Crystal record: Mg2Cd2Zn2S5O (Cm)

This crystal was built from MgCdZnO3 (Cmc21; itself made from ZnO by substitution) by replacing 83.3% of the O by S in an ordered pattern.

VASP relaxed the cell in PBE, with PBE PAW potentials (O, Mg, S, Zn, Cd), a 520 eV cutoff, Gaussian smearing of 0.02 eV. That geometry also served for the hybrid HSE06@PBE (GPAW). A copy was also relaxed with the machine-learned potential SevenNet-l3i5.

Computing times, on virtual CPUs of a shared server
Method | k-points | One run
PBE (VASP) | 7×4×7 | not given
HSE06@PBE (GPAW) | 4×3×4 | 18 min on 8 CPUs
SevenNet-l3i5 | n/a | under 1 s on 1 CPU
One run is the wall time to compute the 12-atom cell from scratch, at fixed geometry with those k-points, plus any analysis of its bands, orbitals and charges, which differs between methods.

The formation energy's elemental references include the S8 molecule.

Monoclinic, Cm (No. 8), with a = 20.765 Å, b = 3.893 Å, c = 6.264 Å, β = 90.3°
S 2a (0.4541, 0, 0.634), 2a (0.9041, 0, 0.120), 2a (0.7855, 0, 0.609), 2a (0.2077, 0, 0.102), 2a (0.0983, 0, 0.611)
O 2a (0.5535, 0, 0.121)
Mg 2a (0.8972, 0, 0.509), 2a (0.0888, 0, 0.029)
Zn 2a (0.4604, 0, 0.010), 2a (0.5535, 0, 0.451)
Cd 2a (0.7818, 0, 0.013), 2a (0.2151, 0, 0.508)

At 0 K, SevenNet-l3i5 finds no imaginary vibration in a supercell of 48 atoms. Its PBE energy of mixing from MgCdZnO3 and MgCdZnS3 in the Cmc21 structure is +32 meV/atom.

Method | Band gap (eV) | Formation energy (eV/atom) | Volume per atom (Å³) | Bulk modulus (GPa)
PBE | 1.29 | −1.033 | 21.10 | n/a
HSE06@PBE | 2.22 | n/a | n/a | n/a
SevenNet-l3i5 | n/a | −1.025 | 21.14 | 61

In PBE the gap is direct; the valence edge is mainly S p.